Relaxed structures: Cd3ZnSe4

In Cd3ZnSe4, one Zn atom in 4 was replaced by Li, Al or In. All runs used one cell of 32 atoms, in which the atoms and the lattice relaxed.

Li substituting for Zn in Cd3ZnSe4 (P-43m), 1 in 4, relaxed in r2SCAN (VASP):
{"group": "I-43m", "cell": {"a": 12.047}, "sites": [["Cd", "24g", 0.003, 0.25, 0.75], ["Li", "2a", 0, 0, 0], ["Se", "8c", 0.1216, 0.1216, 0.8784], ["Se", "24g", 0.118, 0.118, 0.3804], ["Zn", "6b", 0, 0, 0.5]]}

Li substituting for Zn in Cd3ZnSe4 (P-43m), 1 in 4, relaxed in PBEsol (GPAW):
{"group": "I-43m", "cell": {"a": 11.926}, "sites": [["Cd", "24g", 0.0031, 0.2501, 0.7499], ["Li", "2a", 0, 0, 0], ["Se", "8c", 0.1219, 0.1219, 0.8781], ["Se", "24g", 0.1183, 0.1183, 0.3798], ["Zn", "6b", 0, 0, 0.5]]}

Li substituting for Zn in Cd3ZnSe4 (P-43m), 1 in 4, relaxed in LDA (SIESTA):
{"group": "I-43m", "cell": {"a": 11.85}, "sites": [["Cd", "24g", 0.0032, 0.2496, 0.7504], ["Li", "2a", 0, 0, 0], ["Se", "8c", 0.12, 0.12, 0.88], ["Se", "24g", 0.1188, 0.1188, 0.3796], ["Zn", "6b", 0, 0, 0.5]]}

Al substituting for Zn in Cd3ZnSe4 (P-43m), 1 in 4, relaxed in r2SCAN (VASP):
{"group": "I-43m", "cell": {"a": 12.093}, "sites": [["Al", "2a", 0, 0, 0], ["Cd", "24g", 0.0027, 0.2509, 0.2509], ["Se", "8c", 0.116, 0.116, 0.884], ["Se", "24g", 0.1183, 0.381, 0.619], ["Zn", "6b", 0, 0, 0.5]]}

Al substituting for Zn in Cd3ZnSe4 (P-43m), 1 in 4, relaxed in PBEsol (GPAW):
{"group": "I-43m", "cell": {"a": 11.973}, "sites": [["Al", "2a", 0, 0, 0], ["Cd", "24g", 0.0027, 0.251, 0.251], ["Se", "8c", 0.1175, 0.1175, 0.8825], ["Se", "24g", 0.1186, 0.3807, 0.6193], ["Zn", "6b", 0, 0, 0.5]]}

Al substituting for Zn in Cd3ZnSe4 (P-43m), 1 in 4, relaxed in LDA (SIESTA):
{"group": "I-43m", "cell": {"a": 11.911}, "sites": [["Al", "2a", 0, 0, 0], ["Cd", "24g", 0.0019, 0.251, 0.251], ["Se", "8c", 0.1177, 0.1177, 0.8823], ["Se", "24g", 0.1192, 0.3806, 0.6194], ["Zn", "6b", 0, 0, 0.5]]}

In substituting for Zn in Cd3ZnSe4 (P-43m), 1 in 4, relaxed in LDA (SIESTA):
{"group": "I-43m", "cell": {"a": 11.961}, "sites": [["Cd", "24g", 0.0017, 0.254, 0.254], ["In", "2a", 0, 0, 0], ["Se", "8c", 0.128, 0.128, 0.872], ["Se", "24g", 0.1179, 0.1179, 0.3797], ["Zn", "6b", 0, 0, 0.5]]}
